Y2Pt4PbGe (P-3m1)

This crystal was built from YPt2Sn (P63/mmc) by replacing Sn by Pb, then making a 1 + 1 superlattice of Pb and Ge (0001) planes.

How was it computed?
VASP relaxed the cell in r2SCAN, with PBE PAW potentials (Ge_d, Y_sv, Pt, Pb_d), a 500 eV cutoff, Gaussian smearing of 0.1 eV. That geometry also served for optB88-vdW (VASP). A copy was also relaxed with PBEsol (GPAW) and the machine-learned potential PET-OMat-S.

Computing times, on virtual CPUs of a shared Intel Xeon server
Method | k-points | One run
r2SCAN (VASP) | 10×10×5 | not given
r2SCAN (GPAW) | 10×10×5 | 5 min on 8 CPUs
PBEsol (GPAW) | 10×10×5 | 2.1 min on 6 CPUs
optB88-vdW (VASP) | 10×10×5 | not given
SCAN (VASP) | 10×10×5 | not given
SCAN+rVV10 (VASP) | 10×10×5 | not given
PET-OMat-S | n/a | under 1 s on 1 CPU
One run is the wall time to compute the 8-atom cell from scratch, at fixed geometry with those k-points, plus any analysis of its bands, orbitals and charges, which differs between methods.

The density of states is a broadened average over interpolated bands, and can be 20% or more from the value at the Fermi level itself.

What does the calculation predict?
Method | Formation energy (eV/atom) | Volume per atom (Å³) | Bulk modulus (GPa) | Density of states within 0.4 eV of E_F (states/eV per atom)
r2SCAN | −0.931 | 19.93 | n/a | 0.42
PBEsol | −0.855 | 19.42 | n/a | 0.45
PET-OMat-S | −0.855 | 20.34 | 117 | n/a
optB88-vdW | n/a | n/a | n/a | 0.47

It has no band gap in r2SCAN.

What is known of its stability?
At 0 K, PET-OMat-S finds no imaginary vibration in a supercell of 32 atoms.

Where are the atoms?
data_Y2Pt4PbGe
_symmetry_space_group_name_H-M 'P-3m1'
_symmetry_Int_Tables_number 164
_cell_length_a 4.479
_cell_length_b 4.479
_cell_length_c 9.175
_cell_angle_alpha 90
_cell_angle_beta 90
_cell_angle_gamma 120
loop_
_atom_site_label
_atom_site_fract_x
_atom_site_fract_y
_atom_site_fract_z
Y1 0.3333 0.6667 0.243
Ge1 0 0 0
Pb1 0 0 0.5
Pt1 0.6667 0.3333 0.3966
Pt2 0.6667 0.3333 0.0795